NaInSTe (Pmm2)

NaInSTe was modelled from NaBiSTe (Pmm2; itself made from NaBiS2 by substitution) by replacing Bi by In.

Method
We optimised the atoms and lattice with plane-wave PBE, keeping the symmetry. For comparison we relaxed it with the machine-learned potential PET-OMAD-S.

Computing times, on virtual CPUs of a shared Intel Xeon (Granite Rapids) server
Method | k-points | One run
PBE | 7×6×3 | 3.5 min on 1 CPU
PET-OMAD-S | n/a | under 1 s on 1 CPU
One run is the wall time to compute the 12-atom cell from scratch, at fixed geometry with those k-points, plus any analysis of its bands, orbitals and charges, which differs between methods.

A machine-learned potential finds that this structure, once disturbed, distorts and gains at least 112 meV per atom. The density of states is a broadened average over interpolated bands, and can be 20% or more from the value at the Fermi level itself. The orbitals' densities at the program's own Fermi level add up to more than the PBE density of states. Two such values in three are over 10% too low, and some by half. The formation energy's elemental references include the S8 molecule.

Structure
The crystal is orthorhombic, Pmm2 (No. 25), with a = 4.211 Å, b = 5.568 Å, c = 13.120 Å. Its sites are Na 1a (0, 0, 0.0642), 1a (0, 0, 0.6453), 1a (0, 0, 0.3620); S 1b (0, 1/2, 0.6486), 1c (1/2, 0, 0.5099), 1c (1/2, 0, 0.1931); Te 1b (0, 1/2, 0.9850), 1c (1/2, 0, 0.8550), 1b (0, 1/2, 0.3253); In 1d (1/2, 1/2, 0.7756), 1d (1/2, 1/2, 0.4874), 1d (1/2, 1/2, 0.1485).

Properties
Method | Formation energy (eV/atom) | Volume per atom (Å³) | Density of states within 0.4 eV of E_F (states/eV per atom)
PBE | −0.523 | 25.64 | 0.36
PET-OMAD-S | −0.527 | 24.12 | n/a

It has no band gap in PBE, and the states at the Fermi level are mainly Te p and S p.

Stability
At 0 K, PET-OMAD-S finds it unstable, with imaginary vibration at the zone centre (down to 56i cm⁻¹).